Relaxed structures: CaRu2Ge2

One point defect at a time was put into CaRu2Ge2: Ca-on-Ru antisite; Ge vacancy. The perfect cell has 25 atoms. Its lattice was held, and the atoms relaxed.

A neutral Ca-on-Ru antisite in CaRu2Ge2 (I4/mmm), 25-atom cell, relaxed in PBE (GPAW):
{"group": "I-4", "cell": {"a": 9.582, "c": 10.046}, "sites": [["Ca", "2a", 0, 0, 0], ["Ca", "2d", 0, 0.5, 0.75], ["Ca", "8g", 0.1004, 0.7073, 0.4933], ["Ge", "4e", 0, 0, 0.3701], ["Ge", "8g", 0.1005, 0.7006, 0.1346], ["Ge", "8g", 0.1087, 0.7201, 0.8798], ["Ru", "2c", 0, 0.5, 0.25], ["Ru", "8g", 0.0978, 0.2, 0.2524], ["Ru", "8g", 0.0982, 0.2024, 0.7487]]}

A neutral Ge vacancy in CaRu2Ge2 (I4/mmm), 25-atom cell, relaxed in PBE (GPAW):
{"group": "I4", "cell": {"a": 9.582, "c": 10.046}, "sites": [["Ca", "2a", 0, 0, 0.607], ["Ca", "8c", 0.1052, 0.6969, 0.0965], ["Ge", "2a", 0, 0, 0.9709], ["Ge", "8c", 0.0991, 0.7005, 0.4695], ["Ge", "8c", 0.11, 0.6974, 0.7387], ["Ru", "4b", 0, 0.5, 0.3499], ["Ru", "8c", 0.0861, 0.1712, 0.3401], ["Ru", "8c", 0.0965, 0.2019, 0.8525]]}
